Mg2NiAu3Zn10 (Cm)

Mg2NiAu3Zn10 was derived from MgPd2Zn5 (Immm) by replacing 75% of the Pd by Au in an ordered pattern, then replacing Pd by Ni.

Structure relaxed by r2SCAN in our DFT code. Relaxed separately: the machine-learned potential PET-OMat-S.

Computing times, on virtual CPUs of a shared AMD EPYC server
Method | k-points | One run
r2SCAN (our DFT code) | 5×5×5 | 4 min on 1 CPU
r2SCAN (VASP) | 5×5×5 | not given
r2SCAN (our DFT code, second run) | 5×5×5 | 2.3 min on 1 CPU
HSE06 (our DFT code) | 5×5×5 | 2.2 min on 8 CPUs
PET-OMat-S | n/a | under 1 s on 1 CPU
One run is the wall time to compute the 16-atom cell from scratch, at fixed geometry with those k-points, plus any analysis of its bands, orbitals and charges, which differs between methods.

The properties listed below are for a state with no moment on Ni. The density of states is a broadened average over interpolated bands, and can be 20% or more from the value at the Fermi level itself.

Method | Formation energy (eV/atom) | Volume per atom (Å³) | Density of states within 0.4 eV of E_F (states/eV per atom)
r2SCAN | −0.180 | 15.46 | 0.29
PET-OMat-S | −0.196 | 16.12 | n/a

It has no band gap in r2SCAN. It has none in HSE06 either.

The crystal is monoclinic (Cm). Its primitive cell in POSCAR format:
Mg2NiAu3Zn10
1.0
5.9445 0 0.0088
1.4788 -4.2351 -4.9112
1.4788 4.2351 -4.9112
Mg Zn Au Ni
2 10 3 1
Direct
0.9985 0.9919 0.9919
0.5064 0.9964 0.9964
0.51 0.4985 0.4985
0.9926 0.5018 0.5018
0.1651 0.4308 0.8461
0.6967 0.427 0.8481
0.8152 0.6001 0.1337
0.3161 0.5845 0.1538
0.6967 0.8481 0.427
0.1651 0.8461 0.4308
0.3161 0.1538 0.5845
0.8152 0.1337 0.6001
0.3692 0.7674 0.7674
0.6373 0.2304 0.2304
0.133 0.2294 0.2294
0.8671 0.7602 0.7602